Relaxed structures: CsRbHOCl

In CsRbHOCl, every Cl atom was replaced by F, Br or I. Each began in the structure of CsRbHOCl, and the atoms and the lattice relaxed within its symmetry.

CsRbHOBr (started in Cm), relaxed in r2SCAN:
5
Lattice="0.022 -4.4571 0.349 4.626 -0.0019 -0.3208 0.6287 -1.6759 7.174" pbc="T T T"
O 2.241 -2.454 0.3
Rb 2.415 -2.254 2.874
Br 4.808 -4.402 3.922
H 2.838 -4.207 6.515
Cs 5.153 -1.932 6.791

CsRbHOI (Cm), relaxed in r2SCAN:
{"group": "Cm", "cell": {"a": 15.102, "b": 4.633, "c": 4.719, "beta": 90.86}, "sites": [["Cs", "2a", 0.0674, 0, 0.9727], ["H", "2a", 0.1067, 0.5, 0.4765], ["I", "2a", 0.2814, 0.5, 0.9568], ["O", "2a", 0.0429, 0.5, 0.4692], ["Rb", "2a", 0.3724, 0, 0.4614]]}

CsRbHOBr (P1), held on the lattice of CsRbHOCl, relaxed in PBEsol:
5
Lattice="0.024 -4.4271 0.0018 4.4343 0 -0.0028 1.077 -1.1157 6.6971" pbc="T T T"
O 2.279 -2.262 0.213
Rb 2.228 -2.166 2.747
Br 4.436 -4.353 3.69
H 3.526 -3.539 5.963
Cs 1.203 -1.238 6.678

CsRbHOBr (P1), held on the lattice of CsRbHOCl, relaxed in r2SCAN:
5
Lattice="0.0253 -4.4769 -0.0008 4.5013 -0.001 -0.0503 1.0219 -1.125 6.8026" pbc="T T T"
O 2.283 -2.352 0.202
Rb 2.291 -2.118 2.76
Br 4.549 -4.325 3.681
H 3.447 -3.611 6.061
Cs 1.104 -1.299 6.773
